Relaxed structures: InGa2Al3N6

A uniaxial stress strained InGa2Al3N6 along [0001]. Positive strain is tensile. Indices refer to the conventional cell of the ordered crystal (P3m1). The atoms and the rest of the lattice relaxed, so that the only stress is the imposed one.

InGa2Al3N6 (P3m1), -1% uniaxial strain along [0001], relaxed in PBEsol (VASP):
{"group": "P3m1", "cell": {"a": 3.206, "c": 15.485}, "sites": [["Al", "1b", "1/3", "2/3", 0.0044], ["Al", "1c", "2/3", "1/3", 0.1619], ["Al", "1c", "2/3", "1/3", 0.8468], ["Ga", "1b", "1/3", "2/3", 0.324], ["Ga", "1c", "2/3", "1/3", 0.489], ["In", "1b", "1/3", "2/3", 0.6711], ["N", "1b", "1/3", "2/3", 0.126], ["N", "1b", "1/3", "2/3", 0.4497], ["N", "1b", "1/3", "2/3", 0.8117], ["N", "1c", "2/3", "1/3", 0.2838], ["N", "1c", "2/3", "1/3", 0.613], ["N", "1c", "2/3", "1/3", 0.9686]]}

InGa2Al3N6 (P3m1), -2% uniaxial strain along [0001], relaxed in PBEsol (VASP):
{"group": "P3m1", "cell": {"a": 3.214, "c": 15.329}, "sites": [["Al", "1b", "1/3", "2/3", 0.004], ["Al", "1c", "2/3", "1/3", 0.1613], ["Al", "1c", "2/3", "1/3", 0.8466], ["Ga", "1b", "1/3", "2/3", 0.3234], ["Ga", "1c", "2/3", "1/3", 0.4886], ["In", "1b", "1/3", "2/3", 0.6707], ["N", "1b", "1/3", "2/3", 0.1264], ["N", "1b", "1/3", "2/3", 0.4501], ["N", "1b", "1/3", "2/3", 0.8123], ["N", "1c", "2/3", "1/3", 0.2841], ["N", "1c", "2/3", "1/3", 0.6135], ["N", "1c", "2/3", "1/3", 0.9691]]}

InGa2Al3N6 (P3m1), -3% uniaxial strain along [0001], relaxed in PBEsol (VASP):
{"group": "P3m1", "cell": {"a": 3.223, "c": 15.172}, "sites": [["Al", "1b", "1/3", "2/3", 0.0036], ["Al", "1c", "2/3", "1/3", 0.1607], ["Al", "1c", "2/3", "1/3", 0.8464], ["Ga", "1b", "1/3", "2/3", 0.3228], ["Ga", "1c", "2/3", "1/3", 0.488], ["In", "1b", "1/3", "2/3", 0.6703], ["N", "1b", "1/3", "2/3", 0.1267], ["N", "1b", "1/3", "2/3", 0.4504], ["N", "1b", "1/3", "2/3", 0.8129], ["N", "1c", "2/3", "1/3", 0.2844], ["N", "1c", "2/3", "1/3", 0.614], ["N", "1c", "2/3", "1/3", 0.9697]]}

InGa2Al3N6 (P3m1), -3% uniaxial strain along [0001], other dimensions held, relaxed in PBEsol (VASP):
{"group": "P3m1", "cell": {"a": 3.199, "c": 15.172}, "sites": [["Al", "1b", "1/3", "2/3", 0.0038], ["Al", "1c", "2/3", "1/3", 0.1609], ["Al", "1c", "2/3", "1/3", 0.8466], ["Ga", "1b", "1/3", "2/3", 0.323], ["Ga", "1c", "2/3", "1/3", 0.4882], ["In", "1b", "1/3", "2/3", 0.6708], ["N", "1b", "1/3", "2/3", 0.1266], ["N", "1b", "1/3", "2/3", 0.4502], ["N", "1b", "1/3", "2/3", 0.8128], ["N", "1c", "2/3", "1/3", 0.2841], ["N", "1c", "2/3", "1/3", 0.6136], ["N", "1c", "2/3", "1/3", 0.9695]]}
